Hexagonal Nb3Cr2In4 from first principles

The starting structure is that of Nb5Ga4 (P63/mcm), with the Nb on one of its sites replaced by Cr, and Ga replaced by In.

Method
VASP relaxed the atoms and the lattice in PBE, with PBE PAW potentials (Cr_pv, Nb_pv, In_d), a 520 eV cutoff, Gaussian smearing of 0.1 eV and 4×4×5 k-points along the computed cell's own vectors. The spins are collinear and spin–orbit coupling is left out, so no moment has an orbital part. An atom's moment is the part within a sphere round it, so the atoms' moments needn't add up to the cell's. In a test, such moments on V to Ni lay typically 0.2 to 0.4 μB from measured ordered moments. In a test, a search of spin orders like the one below ended with antiparallel spins for three in four known antiferromagnets, and with parallel ones for seven in eight ferromagnets.

Computing times, on virtual CPUs of a shared server
Method | k-points | Work | Runs | Total CPU time
PBE (VASP) | 4×4×5 | 1 cell of 18 atoms, relaxed | 8 | 4.3 h
A total includes any relaxation, mostly from another method's geometry, and further runs for band edges, spin states, other properties or references, whose cells and meshes can differ.

A machine-learned potential finds that the relaxed structure, once disturbed, distorts and gains about 226 meV per atom or more. The PBE formation energy is against the pure elements, each relaxed by the same method, and has no fitted corrections. In a test on known compounds, such values lay typically 0.05 eV per atom from measured enthalpies, and over 0.18 in one case of ten.

Results
Net spin moment of the 18-atom cell: PBE gives 0.00 μB
Formation energy: PBE gives 0.374 eV/atom
Volume: PBE gives 19.32 Å³ per atom

In PBE the state given has antiparallel spins that cancel, and no gap or one of under 0.1 eV. Its spins started with sizes of 3 μB on Cr. The crystal was first relaxed from a start with parallel spins, and two other patterns of signs were then tried at that geometry. The lower lay 163 meV per atom of Cr below the first state, so it was relaxed in its turn and is the one given. The first had antiparallel spins that don't cancel, with a net moment of 9.73 μB for this cell. An order that wasn't tried may lie lower. The relaxation kept the symmetry of the atoms and their starting spins. Any distortions of under 0.02 Å were then averaged out.

As the formation energy is positive, the crystal is unstable against its elements in this method.

Structure
The crystal is hexagonal (P63/mcm). Its 18-atom cell in extended XYZ format, in Å:
18
Lattice="8.4499 0 0 -4.225 7.3178 0 0 0 5.6236" pbc="T T T"
Cr 0 4.879 0
Cr 4.225 2.439 2.812
Cr 4.225 2.439 0
Cr 0 4.879 2.812
Nb 2.424 0 1.406
Nb 1.212 2.099 4.218
Nb -3.013 5.219 4.218
Nb -1.212 2.099 1.406
Nb 3.013 5.219 1.406
Nb 6.026 0 4.218
In 0 0 0
In 0 0 2.812
In 5.214 0 1.406
In 2.607 4.516 4.218
In -1.618 2.802 4.218
In -2.607 4.516 1.406
In 1.618 2.802 1.406
In 3.236 0 4.218

Spin moments in μB, in the same order of atoms:
PBE: 3.07 3.07 −3.07 −3.07 0.00 0.00 0.00 0.00 0.00 0.00 0.00 0.00 0.00 0.00 0.00 0.00 0.00 0.00